Relaxed structures: ZrSn4S8Se2

Biaxial strain was applied to ZrSn4S8Se2 in the (0001) plane. Positive strain is tensile. The atoms and the rest of the lattice relaxed, so that the only stress is the imposed one.

ZrSn4S8Se2 (P3m1), +0.5% biaxial strain in the (0001) plane, relaxed in PBE+D3(BJ) (VASP):
{"group": "P3m1", "cell": {"a": 3.713, "c": 29.041}, "sites": [["S", "1b", "1/3", "2/3", 0.0526], ["S", "1b", "1/3", "2/3", 0.2474], ["S", "1b", "1/3", "2/3", 0.4535], ["S", "1b", "1/3", "2/3", 0.65], ["S", "1c", "2/3", "1/3", 0.1493], ["S", "1c", "2/3", "1/3", 0.5493], ["S", "1c", "2/3", "1/3", 0.7462], ["S", "1c", "2/3", "1/3", 0.9519], ["Se", "1b", "1/3", "2/3", 0.8528], ["Se", "1c", "2/3", "1/3", 0.3469], ["Sn", "1a", 0, 0, 0.0023], ["Sn", "1a", 0, 0, 0.4029], ["Sn", "1a", 0, 0, 0.5997], ["Sn", "1a", 0, 0, 0.7967], ["Zr", "1a", 0, 0, 0.1983]]}

ZrSn4S8Se2 (P3m1), +1% biaxial strain in the (0001) plane, relaxed in PBE+D3(BJ) (VASP):
{"group": "P3m1", "cell": {"a": 3.732, "c": 28.922}, "sites": [["S", "1b", "1/3", "2/3", 0.0524], ["S", "1b", "1/3", "2/3", 0.2473], ["S", "1b", "1/3", "2/3", 0.4538], ["S", "1b", "1/3", "2/3", 0.65], ["S", "1c", "2/3", "1/3", 0.1494], ["S", "1c", "2/3", "1/3", 0.5494], ["S", "1c", "2/3", "1/3", 0.7461], ["S", "1c", "2/3", "1/3", 0.9518], ["Se", "1b", "1/3", "2/3", 0.8527], ["Se", "1c", "2/3", "1/3", 0.3472], ["Sn", "1a", 0, 0, 0.0022], ["Sn", "1a", 0, 0, 0.4032], ["Sn", "1a", 0, 0, 0.5997], ["Sn", "1a", 0, 0, 0.7966], ["Zr", "1a", 0, 0, 0.1983]]}

ZrSn4S8Se2 (P3m1), +1.5% biaxial strain in the (0001) plane, relaxed in PBE+D3(BJ) (VASP):
{"group": "P3m1", "cell": {"a": 3.75, "c": 28.795}, "sites": [["S", "1b", "1/3", "2/3", 0.0521], ["S", "1b", "1/3", "2/3", 0.2472], ["S", "1b", "1/3", "2/3", 0.4541], ["S", "1b", "1/3", "2/3", 0.6501], ["S", "1c", "2/3", "1/3", 0.1494], ["S", "1c", "2/3", "1/3", 0.5495], ["S", "1c", "2/3", "1/3", 0.746], ["S", "1c", "2/3", "1/3", 0.9515], ["Se", "1b", "1/3", "2/3", 0.8526], ["Se", "1c", "2/3", "1/3", 0.3475], ["Sn", "1a", 0, 0, 0.0019], ["Sn", "1a", 0, 0, 0.4035], ["Sn", "1a", 0, 0, 0.5998], ["Sn", "1a", 0, 0, 0.7965], ["Zr", "1a", 0, 0, 0.1983]]}

ZrSn4S8Se2 (P3m1), +1.5% biaxial strain in the (0001) plane, other dimensions held, relaxed in PBE+D3(BJ) (VASP):
{"group": "P3m1", "cell": {"a": 3.75, "c": 29.158}, "sites": [["S", "1b", "1/3", "2/3", 0.0519], ["S", "1b", "1/3", "2/3", 0.2467], ["S", "1b", "1/3", "2/3", 0.4531], ["S", "1b", "1/3", "2/3", 0.6494], ["S", "1c", "2/3", "1/3", 0.15], ["S", "1c", "2/3", "1/3", 0.5499], ["S", "1c", "2/3", "1/3", 0.7468], ["S", "1c", "2/3", "1/3", 0.9524], ["Se", "1b", "1/3", "2/3", 0.8523], ["Se", "1c", "2/3", "1/3", 0.3476], ["Sn", "1a", 0, 0, 0.0022], ["Sn", "1a", 0, 0, 0.4031], ["Sn", "1a", 0, 0, 0.5996], ["Sn", "1a", 0, 0, 0.7968], ["Zr", "1a", 0, 0, 0.1983]]}
